Relaxed structures: Ti3SeS2

A uniaxial stress strained Ti3SeS2 along [100]. Positive strain is tensile. Indices refer to the conventional cell of the ordered crystal (Cm). On the hexagonal axes of the simpler crystal in which S and Se aren't told apart, [100] is of the type <10-12>. The atoms and the rest of the lattice relaxed, so that the only stress is the imposed one.

Ti3SeS2 (Cm), -1.6% uniaxial strain along [100], relaxed in PBEsol:
{"group": "Cm", "cell": {"a": 8.487, "b": 3.292, "c": 6.519, "beta": 101.04}, "sites": [["S", "2a", 0.0008, 0.5, 0.4997], ["S", "2a", 0.3337, 0.5, 0.8335], ["Se", "2a", 0.1647, 0, 0.1689], ["Ti", "2a", 0.1112, 0, 0.7704], ["Ti", "2a", 0.2819, 0.5, 0.4542], ["Ti", "2a", 0.441, 0, 0.1067]]}

Ti3SeS2 (Cm), -0.8% uniaxial strain along [100], relaxed in PBEsol:
{"group": "Cm", "cell": {"a": 8.556, "b": 3.28, "c": 6.523, "beta": 101.19}, "sites": [["S", "2a", 0.0009, 0.5, 0.4995], ["S", "2a", 0.3338, 0.5, 0.8334], ["Se", "2a", 0.1648, 0, 0.1685], ["Ti", "2a", 0.1111, 0, 0.7704], ["Ti", "2a", 0.2819, 0.5, 0.4544], ["Ti", "2a", 0.4408, 0, 0.1072]]}

Ti3SeS2 (Cm), +0.8% uniaxial strain along [100], relaxed in PBEsol:
{"group": "Cm", "cell": {"a": 8.694, "b": 3.26, "c": 6.529, "beta": 101.5}, "sites": [["S", "2a", 0.001, 0.5, 0.499], ["S", "2a", 0.334, 0.5, 0.8332], ["Se", "2a", 0.165, 0, 0.1677], ["Ti", "2a", 0.111, 0, 0.7706], ["Ti", "2a", 0.2819, 0.5, 0.4548], ["Ti", "2a", 0.4404, 0, 0.108]]}

Ti3SeS2 (Cm), +1.6% uniaxial strain along [100], relaxed in PBEsol:
{"group": "Cm", "cell": {"a": 8.763, "b": 3.251, "c": 6.532, "beta": 101.66}, "sites": [["S", "2a", 0.001, 0.5, 0.4988], ["S", "2a", 0.334, 0.5, 0.8331], ["Se", "2a", 0.1651, 0, 0.1674], ["Ti", "2a", 0.111, 0, 0.7706], ["Ti", "2a", 0.282, 0.5, 0.4549], ["Ti", "2a", 0.4402, 0, 0.1084]]}

Ti3SeS2 (Cm), +1.6% uniaxial strain along [100], other dimensions held, relaxed in PBEsol:
{"group": "Cm", "cell": {"a": 8.763, "b": 3.27, "c": 6.53, "beta": 101.53}, "sites": [["S", "2a", 0.0009, 0.5, 0.499], ["S", "2a", 0.334, 0.5, 0.8333], ["Se", "2a", 0.165, 0, 0.1676], ["Ti", "2a", 0.1111, 0, 0.7704], ["Ti", "2a", 0.2821, 0.5, 0.4547], ["Ti", "2a", 0.4403, 0, 0.1082]]}
